Relaxed structures: Ti3CN2

One point defect at a time was put into Ti3CN2: N-on-C antisite; N vacancy; C-on-N antisite. The perfect cell has 24 atoms. Its lattice was held, and the atoms relaxed.

A neutral N-on-C antisite in Ti3CN2 (P-3m1), 24-atom cell, relaxed in PBE (VASP):
{"group": "P-3m1", "cell": {"a": 6.051, "c": 7.409}, "sites": [["C", "3e", 0, 0.5, 0], ["N", "1a", 0, 0, 0], ["N", "2d", "1/3", "2/3", 0.6648], ["N", "6i", 0.1662, 0.3324, 0.3364], ["Ti", "1b", 0, 0, 0.5], ["Ti", "2d", "1/3", "2/3", 0.166], ["Ti", "3f", 0, 0.5, 0.5], ["Ti", "6i", 0.1676, 0.3353, 0.8348]]}
